Relaxed structures: LuPO4

Hydrostatic pressure was applied to LuPO4. The atoms and the lattice relaxed at each pressure.

LuPO4 (I41/amd), relaxed in PBEsol (VASP):
{"group": "I4_1/amd", "origin": 2, "cell": {"a": 6.795, "c": 5.952}, "sites": [["Lu", "4b", 0, 0.25, 0.375], ["O", "16h", 0, 0.0727, 0.7117], ["P", "4a", 0, 0.25, 0.875]]}

LuPO4 (I41/amd), relaxed in PBE (GPAW):
{"group": "I4_1/amd", "origin": 2, "cell": {"a": 6.899, "c": 6.012}, "sites": [["Lu", "4b", 0, 0.25, 0.375], ["O", "16h", 0, 0.0739, 0.7114], ["P", "4a", 0, 0.25, 0.875]]}

LuPO4 (I41/amd), at 3 GPa, relaxed in PBEsol (VASP):
{"group": "I4_1/amd", "origin": 2, "cell": {"a": 6.744, "c": 5.931}, "sites": [["Lu", "4b", 0, 0.25, 0.375], ["O", "16h", 0, 0.0718, 0.7117], ["P", "4a", 0, 0.25, 0.875]]}

LuPO4 (I41/amd), at 3 GPa, relaxed in PBE (GPAW):
{"group": "I4_1/amd", "origin": 2, "cell": {"a": 6.839, "c": 5.992}, "sites": [["Lu", "4b", 0, 0.25, 0.375], ["O", "16h", 0, 0.0727, 0.7115], ["P", "4a", 0, 0.25, 0.875]]}

LuPO4 (I41/amd), at 6 GPa, relaxed in PBEsol (VASP):
{"group": "I4_1/amd", "origin": 2, "cell": {"a": 6.699, "c": 5.91}, "sites": [["Lu", "4b", 0, 0.25, 0.375], ["O", "16h", 0, 0.0709, 0.7118], ["P", "4a", 0, 0.25, 0.875]]}

LuPO4 (I41/amd), at 6 GPa, relaxed in PBE (GPAW):
{"group": "I4_1/amd", "origin": 2, "cell": {"a": 6.787, "c": 5.972}, "sites": [["Lu", "4b", 0, 0.25, 0.375], ["O", "16h", 0, 0.0717, 0.7115], ["P", "4a", 0, 0.25, 0.875]]}

LuPO4 (I41/amd), at 12 GPa, relaxed in PBEsol (VASP):
{"group": "I4_1/amd", "origin": 2, "cell": {"a": 6.623, "c": 5.87}, "sites": [["Lu", "4b", 0, 0.25, 0.375], ["O", "16h", 0, 0.0696, 0.7117], ["P", "4a", 0, 0.25, 0.875]]}

LuPO4 (I41/amd), at 12 GPa, relaxed in PBE (GPAW):
{"group": "I4_1/amd", "origin": 2, "cell": {"a": 6.701, "c": 5.931}, "sites": [["Lu", "4b", 0, 0.25, 0.375], ["O", "16h", 0, 0.0702, 0.7115], ["P", "4a", 0, 0.25, 0.875]]}
